Tetragonal W2Pt2AlCu from first principles

This crystal was modelled from WPtCu (P4/nmm) by making a 1 + 1 superlattice of Cu and Al (100) planes (on the ordered crystal's own axes).

Structure relaxed by r2SCAN in the program VASP. Relaxed separately: the machine-learned potential MACE-MPA-0.

Computing times, on virtual CPUs of a shared Intel Xeon server
Method | k-points | One run
r2SCAN (VASP) | 14×14×4 | not given
r2SCAN (GPAW) | 14×14×4 | 2 min on 8 CPUs
MN15-L (VASP) | 14×14×4 | not given
MS2 (GPAW) | 14×14×4 | 4.3 min on 4 CPUs
MACE-MPA-0 | n/a | under 1 s on 1 CPU
One run is the wall time to compute the 6-atom cell from scratch, at fixed geometry with those k-points, plus any analysis of its bands, orbitals and charges, which differs between methods.

The density of states is a broadened average over interpolated bands, and can be 20% or more from the value at the Fermi level itself.

The crystal is tetragonal, P4mm (No. 99), with a = 2.754 Å, c = 11.536 Å. Its sites are Al 1a (0, 0, 0.4276); Cu 1b (1/2, 1/2, 0.5714); W 1a (0, 0, 0.0937), 1b (1/2, 1/2, 0.9015); Pt 1a (0, 0, 0.7353), 1b (1/2, 1/2, 0.2705).

At 0 K, MACE-MPA-0 finds no imaginary vibration in a supercell of 24 atoms.

Property | Method and value
Formation energy (eV/atom) | r2SCAN gives −0.270, MACE-MPA-0 gives −0.283
Volume per atom (Å³) | r2SCAN gives 14.58, MACE-MPA-0 gives 14.75
Bulk modulus (GPa) | MACE-MPA-0 gives 192
Density of states within 0.4 eV of E_F (states/eV per atom) | r2SCAN gives 0.54

It has no band gap in r2SCAN, and the states at the Fermi level are mainly W d and Pt d. The force field EAM disagrees on the bulk modulus, giving 136 GPa.